Sc5SiSe4S (C2/m)

This crystal was modelled from Sc5SiSe5 (C2/m) by replacing 20% of the Se by S in an ordered pattern.

How was it computed?
We optimised the atoms and lattice with plane-wave r2SCAN in VASP, keeping the symmetry. For comparison we relaxed it with PBEsol (VASP) and the machine-learned potential MACE-MPA-0.

Computing times, on virtual CPUs of a shared AMD EPYC server
Method | k-points | One run
r2SCAN (VASP) | 7×7×5 | not given
r2SCAN (GPAW) | 7×7×5 | 57 min on 8 CPUs
PBEsol (VASP) | 7×7×5 | not given
OFR2 (VASP) | 7×7×5 | not given
MACE-MPA-0 | n/a | under 1 s on 1 CPU
One run is the wall time to compute the 11-atom cell from scratch, at fixed geometry with those k-points, plus any analysis of its bands, orbitals and charges, which differs between methods.

The formation energy's elemental references include the S8 molecule. The density of states is a broadened average over interpolated bands, and can be 20% or more from the value at the Fermi level itself.

Where are the atoms?
The crystal is monoclinic (C2/m). Its primitive cell in extended XYZ format, in Å:
11
Lattice="6.0472 -2.7246 0.0074 6.0472 2.7246 0.0074 -2.3873 0 7.2232" pbc="T T T"
Si 6.047 0 0.007
Sc 0 0 0
Sc 2.557 0 4.82
Sc 7.15 0 2.418
Sc 3.734 0 1.29
Sc 5.973 0 5.948
S 4.854 0 3.619
Se 1.237 0 2.436
Se 8.471 0 4.802
Se 0.078 0 6.045
Se 9.629 0 1.193

What is known of its stability?
At 0 K, MACE-MPA-0 finds no imaginary vibration in a supercell of 44 atoms. Its r2SCAN energy of mixing from Sc5SiSe5 and Sc5SiS5 in the C2/m structure is +4 meV/atom.

What does the calculation predict?
Method | Formation energy (eV/atom) | Volume per atom (Å³) | Bulk modulus (GPa) | Density of states within 0.4 eV of E_F (states/eV per atom)
r2SCAN | −1.798 | 21.65 | n/a | 0.24
PBEsol | −1.614 | 20.78 | n/a | 0.23
MACE-MPA-0 | −1.562 | 21.65 | 63 | n/a

It has no band gap in r2SCAN, and the states at the Fermi level are mainly Sc d.